Relaxed structures: YIr2Si2

The amount of Zn in YIr2Si2 was varied, by putting it in place of one Si atom (5-fold site) in cells of 20 and 10 atoms. In each cell the atoms and the lattice relaxed.

Zn substituting for Si (5-fold site) in YIr2Si2 (P4/nmm), 12.5% Zn, relaxed in r2SCAN (VASP):
{"group": "I4mm", "cell": {"a": 5.865, "c": 19.532}, "sites": [["Ir", "2a", 0, 0, 0.4306], ["Ir", "2a", 0, 0, 0.948], ["Ir", "4b", 0, 0.5, 0.064], ["Ir", "8c", 0.2481, 0.2481, 0.2472], ["Si", "2a", 0, 0, 0.3099], ["Si", "4b", 0, 0.5, 0.1854], ["Si", "8c", 0.2387, 0.2387, 0.5006], ["Y", "2a", 0, 0, 0.1241], ["Y", "2a", 0, 0, 0.6259], ["Y", "4b", 0, 0.5, 0.3751], ["Zn", "2a", 0, 0, 0.8209]]}

Zn substituting for Si (5-fold site) in YIr2Si2 (P4/nmm), 12.5% Zn, relaxed in PBEsol (VASP):
{"group": "I4mm", "cell": {"a": 5.828, "c": 19.492}, "sites": [["Ir", "2a", 0, 0, 0.4307], ["Ir", "2a", 0, 0, 0.9474], ["Ir", "4b", 0, 0.5, 0.0641], ["Ir", "8c", 0.2488, 0.2488, 0.2473], ["Si", "2a", 0, 0, 0.3101], ["Si", "4b", 0, 0.5, 0.185], ["Si", "8c", 0.2397, 0.2397, 0.5007], ["Y", "2a", 0, 0, 0.1246], ["Y", "2a", 0, 0, 0.6258], ["Y", "4b", 0, 0.5, 0.3748], ["Zn", "2a", 0, 0, 0.8214]]}

Zn substituting for Si (5-fold site) in YIr2Si2 (P4/nmm), 25% Zn, relaxed in r2SCAN (VASP):
10
Lattice="0 4.1822 -0.001 0 0.001 4.1822 9.735 0 0" pbc="T T T"
Si 4.903 0 0
Ir 9.619 0 0
Y 2.353 2.091 0
Ir 6.122 2.091 0
Si 8.499 2.091 0
Zn 1.292 0 2.091
Ir 3.757 0 2.091
Y 7.343 0 2.091
Si 4.903 2.092 2.091
Ir 9.619 2.092 2.091

Zn substituting for Si (5-fold site) in YIr2Si2 (P4/nmm), 25% Zn, relaxed in PBEsol (VASP):
10
Lattice="0 4.151 -0.001 0 0.001 4.151 9.7332 0 0" pbc="T T T"
Si 4.904 0 0
Ir 9.621 0 0
Y 2.349 2.075 0
Ir 6.124 2.075 0
Si 8.487 2.075 0
Zn 1.3 0 2.075
Ir 3.748 0 2.075
Y 7.34 0 2.075
Si 4.904 2.076 2.075
Ir 9.621 2.076 2.075
